Tetragonal MgGa2Se4 from first principles

This crystal was derived from MgGa2Te4 (I-4; itself a constructed crystal) by replacing Te by Se.

Our DFT code relaxed the cell in PBEsol, with our DFT code's soft PAW datasets, plane waves to 420 eV, Gaussian smearing of 0.02 eV. That geometry also served for the hybrid HSE06 (VASP).

Computing times, on virtual CPUs of a shared AMD EPYC server
Method | k-points | One run
PBEsol (our DFT code) | 6×6×6 | 30 s on 1 CPU
r2SCAN (our DFT code) | 6×6×6 | 37 s on 1 CPU
MS1 (VASP) | 6×6×6 | not given
HSE06 (VASP) | 3×3×3 | not given
RS-DDH (VASP) | 3×3×3 | not given
One run is the wall time to compute the 7-atom cell from scratch, at fixed geometry with those k-points, plus any analysis of its bands, orbitals and charges, which differs between methods. One run of RS-DDH (VASP) leaves out the run for its permittivity.

The crystal is tetragonal (I-4). Its primitive cell in JSON:
{"lattice_angstrom": [[-2.8529, 2.8529, 5.3643], [2.8529, -2.8529, 5.3643], [2.8529, 2.8529, -5.3643]], "species": ["Mg", "Ga", "Ga", "Se", "Se", "Se", "Se"], "fractional": [[0.0, 0.0, 0.0], [0.5, 0.5, 0.0], [0.25, 0.75, 0.5], [0.41, 0.8847, 0.0197], [0.1153, 0.135, 0.5253], [0.865, 0.3902, 0.9803], [0.6098, 0.59, 0.4747]]}

Property | PBEsol | HSE06
Band gap (eV) | 1.87 | 2.95
Formation energy (eV/atom) | −0.762 | n/a
Volume per atom (Å³) | 24.95 | n/a
Mean static permittivity | 9.8 | n/a

In PBEsol the gap is direct; the valence edge is mainly Se p; the conduction edge is mainly Ga s, Se p, Mg s and Se s.

The measured lattice constant a is 5.6997 Å at 300 K (Wang et al., 2022), while PBEsol gives 5.706 Å. The measured lattice constant c is 10.7265 Å at 300 K (Wang et al., 2022), while PBEsol gives 10.729 Å. The measured volume per atom is 24.89 Å³ at 300 K (Wang et al., 2022), while PBEsol gives 24.95 Å³. The measured band gap is 2.96 eV at 295 K (Wang et al., 2022; one of 2 reports), while HSE06 gives 2.95 eV.

At 0 K, PBEsol finds no imaginary vibration at the zone centre.